Relaxed structures: Cr5Fe3

In Cr5Fe3, every Fe atom was replaced by Co, Ni or Ru. Each began in the structure of Cr5Fe3, and the atoms and the lattice relaxed within its symmetry.

Cr5Fe3 (Cmmm), spin-polarized, relaxed in r2SCAN (doubtful):
{"group": "Cmmm", "cell": {"a": 5.812, "b": 8.367, "c": 4.05}, "sites": [["Cr", "2a", 0, 0, 0], ["Cr", "4e", 0.25, 0.25, 0], ["Cr", "4j", 0, 0.2519, 0.5], ["Fe", "2b", 0, 0.5, 0], ["Fe", "4h", 0.2475, 0.5, 0.5]]}

Cr5Ni3 (Cmmm), relaxed in r2SCAN:
{"group": "Cmmm", "cell": {"a": 6.975, "b": 7.374, "c": 3.403}, "sites": [["Cr", "2a", 0, 0, 0], ["Cr", "4e", 0.25, 0.25, 0], ["Cr", "4j", 0, 0.2524, 0.5], ["Ni", "2b", 0, 0.5, 0], ["Ni", "4h", 0.2434, 0.5, 0.5]]}

Cr5Ru3 (Cmmm), held on the lattice of Cr5Fe3, relaxed in PBEsol:
{"group": "Cmmm", "cell": {"a": 5.654, "b": 7.932, "c": 3.904}, "sites": [["Cr", "2a", 0, 0, 0], ["Cr", "4e", 0.25, 0.25, 0], ["Cr", "4j", 0, 0.2738, 0.5], ["Ru", "2b", 0, 0.5, 0], ["Ru", "4h", 0.2209, 0, 0.5]]}

Cr5Ru3 (Cmmm), held on the lattice of Cr5Fe3, relaxed in r2SCAN:
{"group": "Cmmm", "cell": {"a": 5.812, "b": 8.365, "c": 4.05}, "sites": [["Cr", "2a", 0, 0, 0], ["Cr", "4e", 0.25, 0.25, 0], ["Cr", "4j", 0, 0.2752, 0.5], ["Ru", "2b", 0, 0.5, 0], ["Ru", "4h", 0.2206, 0, 0.5]]}
